Monoclinic Cs2KLa3TeSe5 from first principles

Cs2KLa3TeSe5 was modelled from CsAcTe2 (R-3m) by replacing 33.3% of the Cs by K in an ordered pattern, then replacing Ac by La, then replacing 83.3% of the Te by Se in an ordered pattern.

How was it computed?
r2SCAN: meta-GGA DFT (our DFT code), gave the structure
HSE06: hybrid DFT (VASP), at the r2SCAN geometry
PBEsol: plane-wave DFT (our DFT code), relaxed for itself

Computing times, on virtual CPUs of a shared AMD EPYC server
Method | k-points | One run
r2SCAN (our DFT code) | 4×4×3 | 2.5 min on 1 CPU
PBEsol (our DFT code) | 4×4×3 | 76 s on 1 CPU
HSE06 (VASP) | 2×2×2 | not given
HISS+SOC (our DFT code) | 2×2×2 | 2.7 min on 12 CPUs
One run is the wall time to compute the 12-atom cell from scratch, at fixed geometry with those k-points, plus any analysis of its bands, orbitals and charges, which differs between methods.

Spin-orbit coupling is left out of the properties listed below, though the crystal holds Te.

Where are the atoms?
data_Cs2KLa3TeSe5
_symmetry_space_group_name_H-M 'Cm'
_symmetry_Int_Tables_number 8
_cell_length_a 7.834
_cell_length_b 13.573
_cell_length_c 8.633
_cell_angle_alpha 90
_cell_angle_beta 106.81
_cell_angle_gamma 90
loop_
_atom_site_label
_atom_site_fract_x
_atom_site_fract_y
_atom_site_fract_z
Se1 0.2338 0.3385 0.6954
Se2 0.2241 0 0.6997
Te1 0.7715 0 0.2818
Se3 0.2721 0.1651 0.3126
K1 0.0041 0 0.9886
Cs1 0.49 0.176 0.9979
La1 0.494 0 0.5056
La2 0.0072 0.1708 0.5062

What does the calculation predict?
Method | Band gap (eV) | Formation energy (eV/atom) | Volume per atom (Å³) | Mean static permittivity
r2SCAN | 2.46 | −2.027 | 36.61 | 12.7
HSE06 | 2.83 | n/a | n/a | n/a
PBEsol | 1.98 | −1.722 | 35.06 | 13.6

In r2SCAN the gap is indirect; the valence edge is mainly Se p and Te p; the conduction edge is mainly La d. LDA in the program GPAW has no result, as it didn't converge within the allowed steps.

What is known of its stability?
At 0 K, r2SCAN finds no imaginary vibration at the zone centre. Its r2SCAN energy of mixing from Cs2KLa3Te6 and Cs2KLa3Se6 in the C2/m structure is +5 meV/atom.